Ag3In3Sn2 (Pmm2)

Ag3In3Sn2 was modelled from Ag3Cd3Sn2 (Pmm2; itself made from Ag3Sn by substitution) by replacing Cd by In.

PBEsol: plane-wave DFT (VASP), gave the structure
PET-OMAD-S: machine-learned potential, relaxed for itself

Computing times, on virtual CPUs of a shared server
Method | k-points | One run
PBEsol (VASP) | 8×6×6 | 3.4 min on 2 CPUs
PET-OMAD-S | n/a | under 1 s on 1 CPU
One run is the wall time to compute the 8-atom cell from scratch, at fixed geometry with those k-points, plus any analysis of its bands, orbitals and charges, which differs between methods.

A machine-learned potential finds that this structure, once disturbed, distorts and gains at least 21 meV per atom. The density of states is a broadened average over interpolated bands, and can be 20% or more from the value at the Fermi level itself.

The crystal is orthorhombic, Pmm2 (No. 25), with a = 4.482 Å, b = 6.186 Å, c = 6.476 Å. Its sites are Ag 1c (1/2, 0, 0.738), 2h (1/2, 0.227, 0.154); In 1b (0, 1/2, 0.269), 2g (0, 0.254, 0.855); Sn 1a (0, 0, 0.387), 1d (1/2, 1/2, 0.588).

Method | Formation energy (eV/atom) | Volume per atom (Å³) | Density of states at E_F (states/eV per atom)
PBEsol | 0.054 | 22.45 | 0.36
PET-OMAD-S | 0.056 | 22.30 | n/a

It has no band gap in PBEsol. Local-orbital PBE in the program SIESTA disagrees on the volume per atom, giving 24.07 Å³.

At 0 K, PET-OMAD-S finds a vibration that is very soft or unstable. In PBEsol it is unstable against its elements.